Relaxed structures: Mg3Y3Pd2Au

Films of Mg3Y3Pd2Au with (10-10) faces were cut to different thicknesses. Each has the bulk's composition, and bare surfaces. Indices refer to the conventional cell of the ordered crystal (P-62m). The in-plane lattice was held at the bulk's, and all atoms relaxed.

Mg3Y3Pd2Au (P-62m), relaxed in PBEsol:
{"group": "P-62m", "cell": {"a": 7.431, "c": 4.024}, "sites": [["Au", "1a", 0, 0, 0], ["Mg", "3g", 0, 0.7497, 0.5], ["Pd", "2d", "1/3", "2/3", 0.5], ["Y", "3f", 0, 0.4133, 0]]}

Mg3Y3Pd2Au (P-62m), relaxed in r2SCAN+SOC:
{"group": "P-62m", "cell": {"a": 7.485, "c": 4.065}, "sites": [["Au", "1a", 0, 0, 0], ["Mg", "3g", 0, 0.7526, 0.5], ["Pd", "2d", "1/3", "2/3", 0.5], ["Y", "3f", 0, 0.4132, 0]]}

The (10-10) surface of Mg3Y3Pd2Au (P-62m), 6.4 Å film, relaxed in r2SCAN:
9
Lattice="7.4979 0 0 0 4.061 0 0 0 18.3199" pbc="T T F"
Y 1.987 0 6.681
Pd 0.074 2.03 7.185
Mg 4.775 2.03 7.423
Au 3.756 0 9.16
Y 6.876 0 9.16
Mg 1.939 2.03 9.16
Mg 4.775 2.03 10.897
Pd 0.074 2.03 11.135
Y 1.987 0 11.639

The (10-10) surface of Mg3Y3Pd2Au (P-62m), 6.4 Å film, relaxed in PBEsol:
9
Lattice="7.4311 0 0 0 4.0236 0 0 0 18.3199" pbc="T T F"
Y 1.96 0 6.695
Pd 0.072 2.012 7.198
Mg 4.744 2.012 7.402
Au 3.726 0 9.16
Y 6.816 0 9.16
Mg 1.915 2.012 9.16
Mg 4.744 2.012 10.918
Pd 0.072 2.012 11.122
Y 1.96 0 11.625

The (10-10) surface of Mg3Y3Pd2Au (P-62m), 6.4 Å film, relaxed in r2SCAN+SOC:
9
Lattice="7.4855 0 0 0 4.0648 0 0 0 18.3199" pbc="T T F"
Y 1.99 0 6.684
Pd 0.077 2.032 7.189
Mg 4.762 2.032 7.435
Au 3.743 0 9.16
Y 6.859 0 9.16
Mg 1.941 2.032 9.16
Mg 4.762 2.032 10.885
Pd 0.077 2.032 11.131
Y 1.99 0 11.636

The (10-10) surface of Mg3Y3Pd2Au (P-62m), 12.9 Å film, relaxed in r2SCAN:
18
Lattice="7.4979 0 0 0 4.061 0 0 0 24.7554" pbc="T T F"
Y 1.943 0 6.636
Pd 0.075 2.03 7.217
Mg 4.794 2.03 7.32
Au 3.754 0 8.989
Y 6.873 0 9.196
Mg 1.922 2.03 9.201
Mg 4.68 2.03 10.687
Pd 0.001 2.03 11.349
Y 2.202 0 11.812
Y 5.951 0 12.943
Pd 3.749 2.03 13.406
Mg 0.931 2.03 14.069
Y 3.124 0 15.56
Mg 5.671 2.03 15.554
Au 0.005 0 15.767
Mg 1.045 2.03 17.435
Pd 3.824 2.03 17.538
Y 5.692 0 18.119

The (10-10) surface of Mg3Y3Pd2Au (P-62m), 12.9 Å film, relaxed in PBEsol:
18
Lattice="7.4311 0 0 0 4.0236 0 0 0 24.7554" pbc="T T F"
Y 1.915 0 6.688
Pd 0.075 2.012 7.26
Mg 4.763 2.012 7.333
Au 3.723 0 9.012
Y 6.812 0 9.225
Mg 1.892 2.012 9.24
Mg 4.644 2.012 10.715
Pd 0 2.012 11.359
Y 2.184 0 11.819
Y 5.9 0 12.936
Pd 3.716 2.012 13.396
Mg 0.929 2.012 14.041
Y 3.096 0 15.53
Mg 5.608 2.012 15.516
Au 0.008 0 15.743
Mg 1.048 2.012 17.422
Pd 3.79 2.012 17.495
Y 5.631 0 18.067

The (10-10) surface of Mg3Y3Pd2Au (P-62m), 12.9 Å film, relaxed in r2SCAN+SOC:
18
Lattice="7.4855 0 0 0 4.0648 0 0 0 24.7554" pbc="T T F"
Y 1.947 0 6.645
Pd 0.079 2.032 7.224
Mg 4.78 2.032 7.341
Au 3.745 0 9
Y 6.856 0 9.198
Mg 1.922 2.032 9.204
Mg 4.67 2.032 10.687
Pd 0 2.032 11.349
Y 2.199 0 11.811
Y 5.942 0 12.944
Pd 3.743 2.032 13.407
Mg 0.927 2.032 14.068
Y 3.113 0 15.558
Mg 5.665 2.032 15.552
Au 0.002 0 15.755
Mg 1.038 2.032 17.414
Pd 3.822 2.032 17.532
Y 5.69 0 18.11

The (10-10) surface of Mg3Y3Pd2Au (P-62m), 19.3 Å film, relaxed in r2SCAN:
27
Lattice="7.4979 0 0 0 4.061 0 0 0 31.1909" pbc="T T F"
Y 1.926 0 6.619
Pd 0.069 2.03 7.198
Mg 4.788 2.03 7.288
Au 3.748 0 8.947
Y 6.859 0 9.163
Mg 1.915 2.03 9.173
Mg 4.672 2.03 10.655
Pd 7.481 2.03 11.296
Y 2.207 0 11.78
Y 5.945 0 12.913
Pd 3.776 2.03 13.402
Mg 0.951 2.03 13.985
Au 0.02 0 15.595
Y 3.125 0 15.595
Mg 5.655 2.03 15.595
Mg 0.951 2.03 17.206
Pd 3.776 2.03 17.789
Y 5.945 0 18.278
Y 2.207 0 19.411
Pd 7.481 2.03 19.895
Mg 4.672 2.03 20.536
Y 6.859 0 22.028
Mg 1.915 2.03 22.017
Au 3.748 0 22.244
Mg 4.788 2.03 23.902
Pd 0.069 2.03 23.993
Y 1.926 0 24.572

The (10-10) surface of Mg3Y3Pd2Au (P-62m), 19.3 Å film, relaxed in PBEsol:
27
Lattice="7.4311 0 0 0 4.0236 0 0 0 31.1909" pbc="T T F"
Y 1.9 0 6.7
Pd 0.068 2.012 7.269
Mg 4.759 2.012 7.331
Au 3.721 0 8.999
Y 6.8 0 9.223
Mg 1.888 2.012 9.241
Mg 4.635 2.012 10.714
Pd 7.413 2.012 11.335
Y 2.189 0 11.817
Y 5.894 0 12.94
Pd 3.74 2.012 13.423
Mg 0.95 2.012 13.987
Au 0.014 0 15.595
Y 3.093 0 15.595
Mg 5.584 2.012 15.595
Mg 0.95 2.012 17.204
Pd 3.74 2.012 17.768
Y 5.894 0 18.251
Y 2.189 0 19.374
Pd 7.413 2.012 19.856
Mg 4.635 2.012 20.477
Mg 1.888 2.012 21.95
Y 6.8 0 21.968
Au 3.721 0 22.192
Pd 0.068 2.012 23.922
Mg 4.759 2.012 23.86
Y 1.9 0 24.491

The (10-10) surface of Mg3Y3Pd2Au (P-62m), 19.3 Å film, relaxed in r2SCAN+SOC:
27
Lattice="7.4855 0 0 0 4.0648 0 0 0 31.1909" pbc="T T F"
Y 1.93 0 6.632
Pd 0.071 2.032 7.209
Mg 4.774 2.032 7.316
Au 3.738 0 8.966
Y 6.842 0 9.17
Mg 1.915 2.032 9.182
Mg 4.662 2.032 10.661
Pd 7.47 2.032 11.301
Y 2.205 0 11.786
Y 5.938 0 12.92
Pd 3.768 2.032 13.406
Mg 0.946 2.032 13.992
Au 0.021 0 15.595
Y 3.118 0 15.595
Mg 5.65 2.032 15.595
Mg 0.946 2.032 17.199
Pd 3.768 2.032 17.785
Y 5.938 0 18.271
Y 2.205 0 19.405
Pd 7.47 2.032 19.89
Mg 4.662 2.032 20.53
Y 6.842 0 22.021
Mg 1.915 2.032 22.009
Au 3.738 0 22.225
Mg 4.774 2.032 23.875
Pd 0.071 2.032 23.982
Y 1.93 0 24.559
